Relaxed structures: Hf3ZrN4

Films of Hf3ZrN4 with (100) faces were cut to different thicknesses. Each has the bulk's composition, and bare surfaces. Indices refer to the conventional cell of the ordered crystal (Imm2). On the hexagonal axes of the simpler crystal in which Zr and Hf aren't told apart, (100) is of the type {11-20}. The in-plane lattice was held at the bulk's, and all atoms relaxed.

Hf3ZrN4 (Imm2), relaxed in LDA (VASP):
{"group": "Imm2", "cell": {"a": 3.111, "b": 10.73, "c": 5.39}, "sites": [["Hf", "2b", 0, 0.5, 0.6672], ["Hf", "4d", 0, 0.2506, 0.3332], ["N", "4d", 0, 0.1254, 0.0037], ["N", "4d", 0, 0.3734, 0.9963], ["Zr", "2a", 0, 0, 0.6663]]}

The (100) surface of Hf3ZrN4 (Imm2), 4.7 Å film, relaxed in LDA (VASP):
24
Lattice="10.7298 0 0 0 5.3901 0 0 0 16.1114" pbc="T T F"
Zr 5.365 4.233 6.546
Hf 2.677 1.166 6.6
Hf 8.053 1.166 6.6
N 1.357 2.718 6.604
N 4.033 2.67 6.62
N 6.696 2.67 6.62
N 9.373 2.718 6.604
Hf 0 4.224 6.589
N 4.014 0.012 8.056
N 6.716 0.012 8.056
Zr 0 1.744 8.056
Hf 5.365 1.736 8.056
Hf 2.694 3.652 8.056
Hf 8.036 3.652 8.056
N 1.341 5.371 8.056
N 9.388 5.371 8.056
Hf 2.677 1.166 9.512
Hf 8.053 1.166 9.512
N 1.357 2.718 9.507
N 4.033 2.67 9.492
N 6.696 2.67 9.492
N 9.373 2.718 9.507
Hf 0 4.224 9.523
Zr 5.365 4.233 9.566

The (100) surface of Hf3ZrN4 (Imm2), 6.2 Å film, relaxed in LDA (VASP):
32
Lattice="10.7298 0 0 0 5.3901 0 0 0 17.6671" pbc="T T F"
Zr 5.365 4.23 6.503
Hf 2.669 1.143 6.599
Hf 8.061 1.143 6.599
Hf 0 4.244 6.578
N 1.349 2.715 6.669
N 4.029 2.675 6.675
N 6.7 2.675 6.675
N 9.381 2.715 6.669
N 4.013 0.015 7.918
N 6.717 0.015 7.918
N 1.342 5.376 7.949
N 9.387 5.376 7.949
Hf 5.365 1.746 8.067
Zr 0 1.761 8.091
Hf 2.691 3.646 8.058
Hf 8.039 3.646 8.058
Hf 2.674 0.951 9.609
Hf 8.056 0.951 9.609
Hf 0 4.441 9.6
Zr 5.365 4.456 9.576
N 1.352 2.71 9.749
N 4.022 2.681 9.718
N 6.707 2.681 9.718
N 9.378 2.71 9.749
N 4.016 0.02 10.998
N 6.714 0.02 10.998
N 1.335 5.37 10.992
N 9.394 5.37 10.992
Hf 5.365 1.549 11.089
Hf 2.696 3.838 11.068
Hf 8.033 3.838 11.068
Zr 0 1.535 11.164

The (100) surface of Hf3ZrN4 (Imm2), 7.8 Å film, relaxed in LDA (VASP):
40
Lattice="10.7298 0 0 0 5.3901 0 0 0 19.2227" pbc="T T F"
Zr 5.365 4.241 6.51
Hf 2.672 1.139 6.594
Hf 8.057 1.139 6.594
N 1.356 2.721 6.642
N 9.374 2.721 6.642
Hf 0 4.249 6.572
N 4.036 2.667 6.659
N 6.694 2.667 6.659
N 4.014 0.014 7.97
N 6.716 0.014 7.97
N 1.345 5.374 7.988
N 9.385 5.374 7.988
Zr 0 1.775 8.058
Hf 5.365 1.762 8.065
Hf 2.693 3.625 8.055
Hf 8.036 3.625 8.055
Hf 2.679 0.923 9.611
Hf 8.051 0.923 9.611
N 1.358 2.719 9.611
N 4.019 2.677 9.611
N 6.711 2.677 9.611
N 9.371 2.719 9.611
Hf 0 4.474 9.611
Zr 5.365 4.478 9.611
Zr 0 1.775 11.165
Hf 5.365 1.762 11.158
Hf 2.693 3.625 11.168
Hf 8.036 3.625 11.168
N 1.345 5.374 11.234
N 9.385 5.374 11.234
N 4.014 0.014 11.253
N 6.716 0.014 11.253
Hf 2.672 1.139 12.629
Hf 8.057 1.139 12.629
N 1.356 2.721 12.581
N 4.036 2.667 12.564
N 6.694 2.667 12.564
N 9.374 2.721 12.581
Hf 0 4.249 12.651
Zr 5.365 4.241 12.712
